Relaxed structures: In4TeSe2S

In a sheet of In4TeSe2S, every In atom was replaced by Al or Ga. Each began in the structure of In4TeSe2S, and the atoms and the in-plane lattice relaxed within its symmetry.

A sheet of In4TeSe2S, relaxed in r2SCAN (VASP):
8
Lattice="7.0362 0 0 0 4.078 0 0 0 18.5187" pbc="T T F"
Se 3.452 2.039 6.487
S 6.968 0 6.659
In 2.256 0 7.726
In 5.824 2.039 7.728
In 2.251 0 10.521
In 5.824 2.039 10.527
Se 6.968 0 11.77
Te 3.447 2.039 12.04

A sheet of In4TeSe2S, relaxed in PBEsol (VASP):
8
Lattice="6.9646 0 0 0 4.0371 0 0 0 18.5187" pbc="T T F"
Se 3.417 2.019 6.481
S 6.895 0 6.648
In 2.231 0 7.737
In 5.765 2.019 7.742
In 2.227 0 10.508
In 5.767 2.019 10.518
Se 6.898 0 11.785
Te 3.412 2.019 12.038

A sheet of In4TeSe2S, relaxed in PBE+D4 (CP2K):
8
Lattice="7.0184 0 0 0 4.0695 0 0 0 18.5187" pbc="T T F"
Se 3.444 2.035 6.443
S 6.949 0 6.627
In 2.251 0 7.724
In 5.808 2.035 7.729
In 2.248 0 10.518
In 5.808 2.035 10.528
Se 6.952 0 11.813
Te 3.437 2.035 12.076

A sheet of Al4TeSe2S, relaxed in r2SCAN (VASP):
8
Lattice="6.5555 0 0 0 3.8012 0 0 0 18.1506" pbc="T T F"
Se 3.217 1.901 6.554
S 6.491 0 6.706
Al 2.082 0 7.658
Al 5.445 1.901 7.659
Al 2.075 0 10.233
Al 5.45 1.901 10.237
Se 6.489 0 11.364
Te 3.214 1.901 11.629

A sheet of Al4TeSe2S, relaxed in PBE+D4 (CP2K):
8
Lattice="6.5132 0 0 0 3.7808 0 0 0 18.1506" pbc="T T F"
Se 3.195 1.89 6.521
S 6.448 0 6.685
Al 2.069 0 7.667
Al 5.409 1.89 7.669
Al 2.064 0 10.225
Al 5.414 1.89 10.229
Se 6.447 0 11.395
Te 3.193 1.89 11.649

A sheet of Ga4TeSe2S, relaxed in r2SCAN (VASP):
8
Lattice="6.576 0 0 0 3.8129 0 0 0 17.9981" pbc="T T F"
Se 3.225 1.906 6.528
S 6.513 0 6.68
Ga 2.097 0 7.658
Ga 5.451 1.906 7.665
Ga 2.093 0 10.092
Ga 5.455 1.906 10.105
Se 6.516 0 11.238
Te 3.218 1.906 11.48

A sheet of Ga4TeSe2S, relaxed in PBEsol (VASP):
8
Lattice="6.5276 0 0 0 3.7828 0 0 0 17.9981" pbc="T T F"
Se 3.203 1.891 6.515
S 6.464 0 6.663
Ga 2.079 0 7.662
Ga 5.414 1.891 7.667
Ga 2.076 0 10.088
Ga 5.417 1.891 10.1
Se 6.467 0 11.259
Te 3.196 1.891 11.491

A sheet of Ga4TeSe2S, relaxed in PBE+D4 (CP2K):
8
Lattice="6.5686 0 0 0 3.8062 0 0 0 17.9981" pbc="T T F"
Se 3.22 1.903 6.489
S 6.507 0 6.658
Ga 2.097 0 7.657
Ga 5.443 1.903 7.658
Ga 2.096 0 10.095
Ga 5.443 1.903 10.099
Se 6.507 0 11.27
Te 3.217 1.903 11.521
